Relaxed structures: Cu2CdGeS3Se

Films of Cu2CdGeS3Se with (010) faces were cut to different thicknesses. Each has the bulk's composition, and bare surfaces. Indices refer to the conventional cell of the ordered crystal (Cm). On the tetragonal axes of the simpler crystal in which S and Se aren't told apart, (010) is of the type {110}. The in-plane lattice was held at the bulk's, and all atoms relaxed.

Cu2CdGeS3Se (Cm), relaxed in r2SCAN+rVV10:
{"group": "Cm", "cell": {"a": 7.843, "b": 7.832, "c": 6.548, "beta": 126.24}, "sites": [["Cd", "2a", 0.0082, 0.5, 0.5215], ["Cu", "4b", 0.4982, 0.2647, 0.9986], ["Ge", "2a", 0.0147, 0, 0.5157], ["S", "2a", 0.1076, 0, 0.2497], ["S", "4b", 0.1426, 0.2259, 0.781], ["Se", "2a", 0.1408, 0.5, 0.2356]]}

The (010) surface of Cu2CdGeS3Se (Cm), 3.9 Å film, relaxed in HSE06:
8
Lattice="6.6879 0.0069 0 -1.9519 6.3352 0 0 0 16.667" pbc="T T F"
S 2.496 1.491 6.517
Cu 1.717 3.464 7.091
Ge 3.329 0.464 8.334
Cd 0.512 1.356 8.334
S 0.382 4.734 8.334
Se 3.517 5.914 8.334
Cu 1.717 3.464 9.576
S 2.496 1.491 10.15

The (010) surface of Cu2CdGeS3Se (Cm), 3.9 Å film, relaxed in PBEsol:
8
Lattice="6.6037 -0.0018 0 -1.9354 6.2526 0 0 0 16.667" pbc="T T F"
S 2.497 1.512 6.491
Cu 1.66 3.4 7.127
Ge 3.303 0.482 8.334
Cd 0.498 1.333 8.334
S 0.335 4.661 8.334
Se 3.483 5.758 8.334
Cu 1.66 3.4 9.54
S 2.497 1.512 10.176

The (010) surface of Cu2CdGeS3Se (Cm), 3.9 Å film, relaxed in r2SCAN:
8
Lattice="6.642 0.0142 0 -1.9315 6.2917 0 0 0 16.667" pbc="T T F"
S 2.528 1.512 6.496
Cu 1.679 3.413 7.121
Ge 3.315 0.476 8.334
Cd 0.476 1.383 8.334
S 0.359 4.695 8.334
Se 3.515 5.847 8.334
Cu 1.679 3.413 9.546
S 2.528 1.512 10.171

The (010) surface of Cu2CdGeS3Se (Cm), 3.9 Å film, relaxed in r2SCAN+rVV10:
8
Lattice="6.6094 0.0221 0 -1.9145 6.2601 0 0 0 16.667" pbc="T T F"
S 2.527 1.511 6.495
Cu 1.671 3.405 7.123
Ge 3.302 0.477 8.334
Cd 0.472 1.38 8.334
S 0.343 4.676 8.334
Se 3.513 5.803 8.334
Cu 1.671 3.405 9.544
S 2.527 1.511 10.172

The (010) surface of Cu2CdGeS3Se (Cm), 7.8 Å film, relaxed in HSE06:
16
Lattice="6.6879 0.0069 0 -1.9519 6.3352 0 0 0 20.5645" pbc="T T F"
S 2.255 0.776 6.277
Cu 1.904 2.753 7.033
Se 5.593 0.632 8.01
Ge 3.251 0.229 8.106
S 1.358 4.279 8.456
Cd -0.795 3.02 8.842
S 2.192 1.007 9.975
Cu -0.009 0.177 10.17
Cu 2.359 3.348 10.394
S 4.56 4.178 10.589
Cd 1.573 6.191 11.722
S 5.678 1.115 12.109
Ge 5.619 3.4 12.459
Se 1.273 3.796 12.555
Cu 4.272 5.924 13.532
S 4.623 3.947 14.287

The (010) surface of Cu2CdGeS3Se (Cm), 7.8 Å film, relaxed in PBEsol:
16
Lattice="6.6037 -0.0018 0 -1.9354 6.2526 0 0 0 20.5645" pbc="T T F"
S 2.116 0.762 6.36
Cu 1.825 2.673 7.213
Se 5.581 0.582 7.942
Ge 3.216 0.258 8.165
S 1.371 4.218 8.587
Cd -0.755 2.923 8.867
Cu 0.018 0.22 10.094
S 2.162 1.045 10.059
Cu 2.352 3.345 10.471
S 4.496 4.171 10.505
Cd 1.579 6.048 11.698
S 5.641 1.091 11.977
Ge 5.551 3.383 12.4
Se 1.312 3.709 12.623
Cu 4.159 5.798 13.351
S 4.45 3.887 14.204

The (010) surface of Cu2CdGeS3Se (Cm), 7.8 Å film, relaxed in r2SCAN:
16
Lattice="6.642 0.0142 0 -1.9315 6.2917 0 0 0 20.5645" pbc="T T F"
S 2.219 0.797 6.298
Cu 1.889 2.724 7.125
Se 5.585 0.597 7.989
Ge 3.23 0.244 8.126
S 1.359 4.247 8.512
Cd -0.791 2.967 8.837
S 2.168 1.032 10.009
Cu -0.002 0.199 10.149
Cu 2.353 3.351 10.416
S 4.523 4.185 10.556
Cd 1.564 6.12 11.727
S 5.645 1.109 12.053
Ge 5.585 3.397 12.439
Se 1.298 3.736 12.575
Cu 4.244 5.877 13.44
S 4.574 3.95 14.267

The (010) surface of Cu2CdGeS3Se (Cm), 7.8 Å film, relaxed in r2SCAN+rVV10:
16
Lattice="6.6094 0.0221 0 -1.9145 6.2601 0 0 0 20.5645" pbc="T T F"
S 2.185 0.786 6.315
Cu 1.877 2.712 7.151
Se 5.566 0.591 7.963
Ge 3.215 0.25 8.136
S 1.36 4.233 8.541
Cd -0.782 2.937 8.84
S 2.166 1.043 10.018
Cu 0.005 0.214 10.122
Cu 2.353 3.355 10.443
S 4.514 4.184 10.546
Cd 1.566 6.078 11.724
S 5.622 1.114 12.023
Ge 5.563 3.391 12.429
Se 1.304 3.71 12.602
Cu 4.225 5.853 13.414
S 4.532 3.927 14.249

The (010) surface of Cu2CdGeS3Se (Cm), 11.7 Å film, relaxed in HSE06:
24
Lattice="6.6879 0.0069 0 -1.9519 6.3352 0 0 0 24.4619" pbc="T T F"
S 2.274 0.708 6.31
Cu 1.933 2.708 6.972
Se 5.593 0.575 8.048
Ge 3.254 0.18 8.159
S 1.323 4.226 8.359
Cd -0.829 3.006 8.72
S 2.203 0.911 10.042
Cu -0.04 0.196 10.228
Cu 2.39 3.212 10.155
S 4.499 4.157 10.474
Cd 3.311 0.176 12.231
S 5.72 1.047 12.231
Ge 5.602 3.297 12.231
Se 1.208 3.869 12.231
S 4.499 4.157 13.988
Cu -0.04 0.196 14.234
Cu 2.39 3.212 14.307
S 2.203 0.911 14.42
Cd -0.829 3.006 15.742
S 1.323 4.226 16.103
Ge 3.254 0.18 16.303
Se 5.593 0.575 16.414
Cu 1.933 2.708 17.49
S 2.274 0.708 18.152

The (010) surface of Cu2CdGeS3Se (Cm), 11.7 Å film, relaxed in PBEsol:
24
Lattice="6.6037 -0.0018 0 -1.9354 6.2526 0 0 0 24.4619" pbc="T T F"
S 2.193 0.695 6.36
Cu 1.888 2.625 7.127
Se 5.579 0.531 8.075
Ge 3.215 0.197 8.212
S 1.3 4.153 8.448
Cd -0.832 2.94 8.801
S 2.147 0.924 10.108
Cu 2.374 3.171 10.176
Cu -0.042 0.215 10.252
S 4.399 4.151 10.466
Cd 3.296 0.166 12.231
S 5.693 0.982 12.231
Ge 5.528 3.262 12.231
Se 1.248 3.804 12.231
S 4.399 4.151 13.996
Cu -0.042 0.215 14.21
Cu 2.374 3.171 14.286
S 2.147 0.924 14.354
Cd -0.832 2.94 15.661
S 1.3 4.153 16.014
Ge 3.215 0.197 16.25
Se 5.579 0.531 16.387
Cu 1.888 2.625 17.335
S 2.193 0.695 18.102

The (010) surface of Cu2CdGeS3Se (Cm), 11.7 Å film, relaxed in r2SCAN:
24
Lattice="6.642 0.0142 0 -1.9315 6.2917 0 0 0 24.4619" pbc="T T F"
S 2.27 0.736 6.313
Cu 1.934 2.681 7.06
Se 5.589 0.544 8.067
Ge 3.236 0.192 8.171
S 1.306 4.193 8.399
Cd -0.851 2.971 8.727
S 2.171 0.925 10.06
Cu -0.039 0.196 10.245
Cu 2.38 3.197 10.157
S 4.443 4.159 10.471
Cd 3.294 0.177 12.231
S 5.711 1.015 12.231
Ge 5.563 3.282 12.231
Se 1.228 3.833 12.231
S 4.443 4.159 13.991
Cu -0.039 0.196 14.216
Cu 2.38 3.197 14.305
S 2.171 0.925 14.402
Cd -0.851 2.971 15.735
S 1.306 4.193 16.063
Ge 3.236 0.192 16.291
Se 5.589 0.544 16.395
Cu 1.934 2.681 17.402
S 2.27 0.736 18.149

The (010) surface of Cu2CdGeS3Se (Cm), 11.7 Å film, relaxed in r2SCAN+rVV10:
24
Lattice="6.6094 0.0221 0 -1.9145 6.2601 0 0 0 24.4619" pbc="T T F"
S 2.245 0.721 6.326
Cu 1.928 2.665 7.077
Se 5.572 0.538 8.063
Ge 3.221 0.192 8.182
S 1.301 4.171 8.418
Cd -0.851 2.949 8.741
S 2.164 0.925 10.07
Cu -0.04 0.209 10.246
Cu 2.378 3.188 10.168
S 4.424 4.159 10.475
Cd 3.285 0.183 12.231
S 5.691 1.021 12.231
Ge 5.54 3.283 12.231
Se 1.234 3.818 12.231
S 4.424 4.159 13.987
Cu -0.04 0.209 14.216
Cu 2.378 3.188 14.294
S 2.164 0.925 14.392
Cd -0.851 2.949 15.72
S 1.301 4.171 16.044
Ge 3.221 0.192 16.28
Se 5.572 0.538 16.399
Cu 1.928 2.665 17.385
S 2.245 0.721 18.136
